Relaxed structures: Ga7AlAs8

One point defect at a time was put into Ga7AlAs8: As-on-Ga antisite (site 5 of 5); As vacancy (site 5 of 6); As vacancy (site 6 of 6). The perfect cell has 32 atoms. Its lattice was held, and the atoms relaxed.

Ga7AlAs8 (Pm), relaxed in PBEsol (GPAW):
{"group": "Pm", "cell": {"a": 6.601, "b": 8.029, "c": 6.944, "beta": 90.0}, "sites": [["Al", "1b", 0.0005, 0.5, 0.3335], ["As", "1a", 0.1258, 0, 0.6665], ["As", "1a", 0.6258, 0, 0.3331], ["As", "1b", 0.1257, 0.5, 0.6664], ["As", "1b", 0.6269, 0.5, 0.3332], ["As", "2c", 0.1256, 0.2504, 0.1672], ["As", "2c", 0.6259, 0.25, 0.8332], ["Ga", "1a", 0.0002, 0, 0.3329], ["Ga", "1a", 0.5001, 0, 0.6667], ["Ga", "1b", 0.4999, 0.5, 0.6666], ["Ga", "2c", 0.0003, 0.2499, 0.8335], ["Ga", "2c", 0.4998, 0.25, 0.1667]]}

A neutral As-on-Ga antisite (site 5 of 5) in Ga7AlAs8 (Pm), 32-atom cell, relaxed in r2SCAN (our DFT code):
32
Lattice="-6.5849 0 -6.9164 6.5875 0 -6.9188 6.5862 -7.9955 -0.0012" pbc="T T T"
As 0.837 -1.994 -12.667
As 4.132 -3.982 -11.521
Ga -0.021 0 -11.541
As 0.834 -3.986 -9.225
Ga 3.286 -3.993 -9.232
As 7.42 -4.009 -9.227
Ga -3.297 0 -9.22
As 0.696 0 -9.212
As 3.312 0 -9.229
Ga 0.038 -5.983 -8.058
As 4.102 -5.984 -8.091
Ga 6.555 -5.979 -8.059
As -2.484 -2.011 -8.089
Ga -0.031 -2.017 -8.058
Ga 6.624 -2.012 -8.059
As 4.182 -2.1 -7.994
Ga 3.288 -5.979 -5.793
As 7.424 -5.983 -5.771
Ga -3.298 -2.017 -5.792
As 0.837 -2.012 -5.769
As 0.836 -6.001 -5.749
Ga 9.874 -5.982 -5.736
Ga 3.288 -2.014 -5.734
As -2.401 0 -4.765
Al 0.002 -3.999 -4.61
As 4.131 -4.014 -4.603
Al 6.589 -3.997 -4.611
Ga 0.034 0 -4.645
As 4.107 0 -4.615
Ga 3.285 -4.002 -2.314
As 0.817 0 -2.314
As 4.181 -5.896 -1.076

A neutral As-on-Ga antisite (site 5 of 5) in Ga7AlAs8 (Pm), 32-atom cell, relaxed in PBEsol (GPAW):
32
Lattice="-6.601 0 -6.9442 6.6015 0 -6.9447 6.6012 -8.0293 -0.0003" pbc="T T T"
As 0.833 -2.007 -12.716
As 4.143 -4 -11.569
Ga -0.017 0 -11.584
As 0.831 -4.004 -9.267
Ga 3.293 -4.01 -9.27
As 7.432 -4.025 -9.267
Ga -3.303 0 -9.254
As 3.322 0 -9.263
As 0.718 0 -9.246
Ga 0.035 -6.009 -8.091
As 4.113 -6.009 -8.122
Ga 6.575 -6.003 -8.089
As -2.488 -2.02 -8.121
Ga -0.027 -2.027 -8.088
Ga 6.636 -2.02 -8.092
As 4.182 -2.098 -8.03
As 0.833 -6.022 -5.771
Ga 3.294 -6.002 -5.816
As 7.436 -6.006 -5.788
Ga 9.896 -6.01 -5.754
Ga -3.307 -2.027 -5.816
As 0.834 -2.023 -5.787
Ga 3.295 -2.02 -5.754
As -2.419 0 -4.768
Ga 0.03 0 -4.658
Al 0.001 -4.016 -4.629
As 4.142 -4.029 -4.624
Al 6.603 -4.013 -4.63
As 4.119 0 -4.628
Ga 3.293 -4.02 -2.326
As 0.82 0 -2.321
As 4.182 -5.932 -1.086

A neutral As vacancy (site 5 of 6) in Ga7AlAs8 (Pm), 32-atom cell, spin-polarized, relaxed in r2SCAN (our DFT code):
31
Lattice="-6.5849 0 -6.9164 6.5875 0 -6.9188 6.5862 -7.9955 -0.0012" pbc="T T T"
As 0.809 -1.974 -12.679
As 4.11 -4.049 -11.496
Ga -0.099 0 -11.541
Ga 3.323 0 -9.932
As 0.862 0 -9.301
As 0.84 -3.999 -9.205
As 7.426 -3.997 -9.206
Ga 3.318 -4.05 -9.142
Ga -3.274 0 -9.147
As 4.078 -1.893 -8.236
Ga -0.059 -5.967 -8.069
Ga 6.565 -6.028 -8.122
Ga -0.021 -1.967 -8.121
Ga 6.527 -2.029 -8.07
As 4.105 -6.045 -7.883
As -2.481 -1.95 -7.882
Ga 9.889 -6.014 -5.869
Ga 3.303 -1.981 -5.868
As 0.808 -6.021 -5.761
As 7.401 -5.942 -5.807
As 0.815 -2.054 -5.805
Ga 3.295 -6.149 -5.444
Ga -3.291 -1.847 -5.443
Al -0.017 -4.037 -4.581
Al 6.569 -3.958 -4.582
As 4.108 -3.946 -4.578
Ga 0.475 0 -4.614
As 4.044 0 -4.601
Ga 3.316 -3.946 -2.225
As 0.821 0 -2.241
As 4.076 -6.102 -1.318

A neutral As vacancy (site 5 of 6) in Ga7AlAs8 (Pm), 32-atom cell, spin-polarized, relaxed in PBEsol (GPAW):
31
Lattice="-6.601 0 -6.9442 6.6015 0 -6.9447 6.6012 -8.0293 -0.0003" pbc="T T T"
As 0.821 -1.978 -12.723
Ga -0.108 0 -11.578
As 4.116 -4.055 -11.546
Ga 3.358 0 -9.996
As 0.89 0 -9.337
Ga 3.331 -4.062 -9.176
As 0.844 -4.018 -9.242
As 7.445 -4.011 -9.242
Ga -3.287 0 -9.182
As 4.077 -1.88 -8.276
Ga 6.58 -6.055 -8.161
Ga -0.021 -1.974 -8.161
Ga -0.065 -5.991 -8.094
Ga 6.536 -2.039 -8.094
As 4.111 -6.071 -7.904
As -2.491 -1.958 -7.904
Ga 9.9 -6.036 -5.894
Ga 3.298 -1.993 -5.894
As 0.821 -6.051 -5.778
As 7.405 -5.959 -5.83
As 0.803 -2.07 -5.83
Ga 3.321 -6.214 -5.454
Ga -3.28 -1.815 -5.454
Al -0.016 -4.061 -4.597
As 4.116 -3.974 -4.601
Al 6.585 -3.969 -4.597
Ga 0.443 0 -4.629
As 4.039 0 -4.618
Ga 3.331 -3.967 -2.231
As 0.817 0 -2.241
As 4.077 -6.149 -1.331

A neutral As vacancy (site 6 of 6) in Ga7AlAs8 (Pm), 32-atom cell, relaxed in r2SCAN (our DFT code):
31
Lattice="-6.5849 0 -6.9164 6.5875 0 -6.9188 6.5862 -7.9955 -0.0012" pbc="T T T"
As 0.786 -1.898 -12.51
As 4.137 -3.998 -11.547
Ga 0.025 0 -10.805
As 0.814 -4.06 -9.257
Ga 3.271 -4.045 -9.256
As 7.4 -3.935 -9.258
Ga -3.396 0 -9.209
Ga 3.773 0 -9.222
Ga 6.592 -6.149 -8.413
Ga 0.006 -1.846 -8.411
As 4.104 -6.022 -8.071
As -2.482 -1.973 -8.07
Ga 0.014 -6.019 -7.959
As 4.11 -2.059 -8.032
Ga 6.6 -1.977 -7.96
As 7.397 -6.047 -5.965
As 0.811 -1.948 -5.964
Ga 3.229 -5.965 -5.762
Ga -3.357 -2.031 -5.761
Ga 9.855 -6.029 -5.719
Ga 3.269 -1.967 -5.717
As 0.785 -6.097 -5.592
Al 6.612 -4.059 -4.692
Al 0.026 -3.937 -4.691
As -2.469 0 -4.678
Ga 0.022 0 -4.694
As 4.135 -3.997 -4.629
As 4.153 0 -4.533
Ga 3.269 -3.95 -2.339
As 0.749 0 -2.318
As 4.109 -5.937 -1.114

A neutral As vacancy (site 6 of 6) in Ga7AlAs8 (Pm), 32-atom cell, relaxed in PBEsol (GPAW):
31
Lattice="-6.601 0 -6.9442 6.6015 0 -6.9447 6.6012 -8.0293 -0.0003" pbc="T T T"
As 0.777 -1.896 -12.554
As 4.152 -4.013 -11.594
Ga 0.061 0 -10.86
As 0.806 -4.06 -9.288
Ga 3.277 -4.068 -9.295
As 7.407 -3.969 -9.288
Ga -3.407 0 -9.253
Ga 3.735 0 -9.258
Ga 6.631 -6.221 -8.443
Ga 0.03 -1.809 -8.443
As 4.128 -6.054 -8.107
As 4.104 -2.072 -8.059
As -2.473 -1.975 -8.106
Ga -0.001 -6.04 -7.988
Ga 6.6 -1.989 -7.989
As 7.408 -6.072 -5.985
As 0.807 -1.957 -5.985
Ga 3.234 -5.989 -5.792
Ga -3.368 -2.04 -5.792
Ga 9.876 -6.056 -5.729
Ga 3.275 -1.974 -5.729
As 0.777 -6.134 -5.609
Al 6.635 -4.073 -4.709
Al 0.034 -3.957 -4.708
As -2.485 0 -4.703
Ga 0.014 0 -4.704
As 4.152 -4.016 -4.65
As 4.189 0 -4.554
Ga 3.277 -3.961 -2.35
As 0.741 0 -2.324
As 4.104 -5.957 -1.115
